Crystal record: In5N3Sb2 (R-3m)

This crystal was built from In5N3As2 (R-3m; itself made from InN by substitution) by replacing As by Sb.

We optimised the atoms and lattice with plane-wave PBEsol in our DFT code, keeping the symmetry. For comparison we relaxed it with the hybrid HSE06 (our DFT code), the machine-learned potential PET-OMat-S and r2SCAN (our DFT code).

Computing times, on virtual CPUs of a shared AMD EPYC server
Method | k-points | One run
PBEsol (our DFT code) | 10×10×10 | 96 s on 1 CPU
rMS-RPBEl (VASP) | 10×10×10 | not given
r2SCAN (our DFT code) | 10×10×10 | 88 s on 1 CPU
HSE06 (our DFT code) | 10×10×10 | 53 s on 16 CPUs
HISS (our DFT code) | 10×10×10 | 53 s on 16 CPUs
PET-OMat-S | n/a | under 1 s on 1 CPU
One run is the wall time to compute the 10-atom cell from scratch, at fixed geometry with those k-points, plus any analysis of its bands, orbitals and charges, which differs between methods.

The cell's proportions changed by 26% as it relaxed. A machine-learned potential finds that this structure, once disturbed, distorts and gains at least 20 meV per atom. HSE06 tends to make a metal's bands too wide and its moments too large, so a GGA is often nearer to measurement. The density of states is a broadened average over interpolated bands, and can be 20% or more from the value at the Fermi level itself.

The crystal is trigonal (R-3m). Its primitive cell in extended XYZ format, in Å:
10
Lattice="1.6624 2.8793 0 -1.6624 2.8793 0 0 -1.9195 19.0046" pbc="T T T"
N 0 0 6.81
N 0 1.92 9.502
N 0 3.839 12.195
Sb 0 3.839 2.926
Sb 0 0 16.078
In 0 0 0
In 0 1.92 5.476
In 0 3.839 8.168
In 0 0 10.836
In 0 1.92 13.528

Property | PBEsol | HSE06 | PET-OMat-S | r2SCAN
Formation energy (eV/atom) | 0.194 | 0.304 | 0.245 | 0.180
Volume per atom (Å³) | 18.19 | 18.42 | 18.96 | 18.70
Bulk modulus (GPa) | n/a | n/a | 70 | n/a
Density of states at E_F (states/eV per atom) | 0.31 | 0.25 | n/a | 0.28
Highest phonon at Γ (cm⁻¹) | 468 | n/a | 455 | 491

It has no band gap in PBEsol, and the states at the Fermi level are mainly In p, Sb p and In s. It has none in HSE06 or HISS either.

At 0 K, PBEsol finds a vibration that is very soft or unstable. In PBEsol it is unstable against its elements.